Relaxed structures: ScIr2NiB

One point defect at a time was put into ScIr2NiB: B vacancy; Ni-on-Sc antisite; B-on-Ni antisite. The perfect cell has 30 atoms. Its lattice was held, and the atoms relaxed.

ScIr2NiB (P4/mmm), relaxed in PBEsol:
{"group": "P4/mmm", "cell": {"a": 4.094, "c": 3.892}, "sites": [["B", "1d", 0.5, 0.5, 0.5], ["Ir", "2e", 0, 0.5, 0.5], ["Ni", "1c", 0.5, 0.5, 0], ["Sc", "1a", 0, 0, 0]]}

A neutral B vacancy in ScIr2NiB (P4/mmm), 30-atom cell, relaxed in r2SCAN:
{"group": "C2/m", "cell": {"a": 11.346, "b": 8.222, "c": 8.833, "beta": 105.82}, "sites": [["B", "2c", 0, 0, 0.5], ["B", "4i", 0.1568, 0.5, 0.186], ["B", "4i", 0.1762, 0, 0.168], ["Ir", "2a", 0, 0, 0], ["Ir", "2b", 0, 0.5, 0], ["Ir", "4h", 0, 0.2539, 0.5], ["Ir", "4i", 0.1599, 0.5, 0.6611], ["Ir", "4i", 0.1668, 0, 0.6689], ["Ir", "8j", 0.1675, 0.2501, 0.1639], ["Ni", "4i", 0.0752, 0.5, 0.352], ["Ni", "4i", 0.0845, 0, 0.3312], ["Ni", "4i", 0.2475, 0.5, 0.0084], ["Sc", "4f", 0.25, 0.25, 0.5], ["Sc", "8j", 0.0815, 0.252, 0.8294]]}

A neutral B vacancy in ScIr2NiB (P4/mmm), 30-atom cell, relaxed in PBEsol:
{"group": "C2/m", "cell": {"a": 11.298, "b": 8.189, "c": 8.795, "beta": 105.8}, "sites": [["B", "2c", 0, 0, 0.5], ["B", "4i", 0.1575, 0.5, 0.1849], ["B", "4i", 0.1764, 0, 0.1685], ["Ir", "2a", 0, 0, 0], ["Ir", "2b", 0, 0.5, 0], ["Ir", "4h", 0, 0.2549, 0.5], ["Ir", "4i", 0.1592, 0.5, 0.6602], ["Ir", "4i", 0.1667, 0, 0.6684], ["Ir", "8j", 0.1674, 0.25, 0.1641], ["Ni", "4i", 0.0756, 0.5, 0.351], ["Ni", "4i", 0.0845, 0, 0.3314], ["Ni", "4i", 0.2475, 0.5, 0.0081], ["Sc", "4f", 0.25, 0.25, 0.5], ["Sc", "8j", 0.0815, 0.2519, 0.8295]]}

A neutral Ni-on-Sc antisite in ScIr2NiB (P4/mmm), 30-atom cell, spin-polarized, relaxed in r2SCAN:
{"group": "C2/m", "cell": {"a": 11.346, "b": 8.222, "c": 8.833, "beta": 105.82}, "sites": [["B", "4e", 0.25, 0.25, 0], ["B", "8j", 0.0827, 0.2494, 0.3332], ["Ir", "4f", 0.25, 0.25, 0.5], ["Ir", "4i", 0.0861, 0.5, 0.3316], ["Ir", "4i", 0.0863, 0, 0.3231], ["Ir", "4i", 0.2452, 0, 0.002], ["Ir", "8j", 0.0814, 0.2485, 0.8371], ["Ni", "2a", 0, 0, 0], ["Ni", "4h", 0, 0.2502, 0.5], ["Ni", "8j", 0.1712, 0.2526, 0.1704], ["Sc", "2b", 0, 0.5, 0], ["Sc", "4i", 0.1631, 0.5, 0.6678], ["Sc", "4i", 0.1634, 0, 0.665]]}

A neutral Ni-on-Sc antisite in ScIr2NiB (P4/mmm), 30-atom cell, spin-polarized, relaxed in PBEsol:
{"group": "C2/m", "cell": {"a": 11.298, "b": 8.189, "c": 8.795, "beta": 105.8}, "sites": [["B", "4e", 0.25, 0.25, 0], ["B", "8j", 0.0825, 0.2494, 0.3335], ["Ir", "4f", 0.25, 0.25, 0.5], ["Ir", "4i", 0.0862, 0.5, 0.3319], ["Ir", "4i", 0.0874, 0, 0.3207], ["Ir", "4i", 0.2442, 0, 0.0033], ["Ir", "8j", 0.0792, 0.2455, 0.8416], ["Ni", "2a", 0, 0, 0], ["Ni", "4h", 0, 0.2497, 0.5], ["Ni", "8j", 0.1725, 0.2552, 0.1716], ["Sc", "2b", 0, 0.5, 0], ["Sc", "4i", 0.1624, 0.5, 0.6681], ["Sc", "4i", 0.1625, 0, 0.6652]]}

A neutral B-on-Ni antisite in ScIr2NiB (P4/mmm), 30-atom cell, relaxed in r2SCAN:
30
Lattice="-4.111 4.111 3.9092 -4.111 -4.111 3.9092 4.111 0 7.8183" pbc="T T T"
B -2 2 1.923
Ir -2.046 -0.087 2.064
B -2.064 -2.278 2.947
B -2.062 -0.902 3.909
Sc 0.236 0.068 3.942
Ni -2.062 2.049 3.909
B -2.06 -2.278 4.87
Ir -2.078 -0.087 5.753
Ir -4.185 2.013 5.821
Ir -4.05 -2.098 5.905
Ir -0.077 -2.1 5.927
Ir 2.095 -0.043 5.94
B -2.124 2 5.894
Ir -0.01 2.03 5.878
Ni -2.087 -2.021 7.706
Sc -8.173 -0.004 7.835
Sc -4.173 -0.004 7.8
Sc -0.006 -0.047 7.818
Ni -2.001 1.99 7.854
B -1.999 -2.101 9.675
Ir 0.064 -2.1 9.709
Ir -2.107 -0.043 9.695
Ir -6.158 -0.015 9.807
Ir -0.003 2.03 9.757
B -2.125 2.01 9.87
Ni -2.123 -2.122 11.691
Sc -4.117 -0.008 11.727
Sc -0.249 0.068 11.693
Ni -2.037 2.091 11.839
Ir -2.077 -0.015 13.646

A neutral B-on-Ni antisite in ScIr2NiB (P4/mmm), 30-atom cell, relaxed in PBEsol:
30
Lattice="-4.0943 4.0943 3.8918 -4.0943 -4.0943 3.8918 4.0943 0 7.7836" pbc="T T T"
B -1.992 1.997 1.917
Ir -2.035 -0.088 2.035
B -2.057 -2.265 2.944
B -2.05 -0.874 3.891
Sc 0.229 0.066 3.928
Ni -2.054 1.999 3.891
B -2.053 -2.265 4.838
Ir -2.072 -0.087 5.747
Ir -4.173 2.006 5.799
Ir -4.029 -2.088 5.877
Ir -0.083 -2.09 5.899
Ir 2.089 -0.041 5.912
B -2.116 1.997 5.865
Ir -0.01 2.022 5.856
Ni -2.079 -2.016 7.672
Sc -8.129 -0.004 7.797
Sc -4.167 -0.004 7.769
Sc -0.006 -0.047 7.783
Ni -2.006 1.982 7.82
B -1.99 -2.09 9.634
Ir 0.07 -2.09 9.665
Ir -2.102 -0.041 9.653
Ir -0.003 2.022 9.711
Ir -6.134 -0.012 9.77
B -2.118 2.005 9.824
Ni -2.101 -2.114 11.638
Sc -0.241 0.064 11.639
Sc -4.1 -0.009 11.675
Ni -2.027 2.078 11.785
Ir -2.067 -0.012 13.579
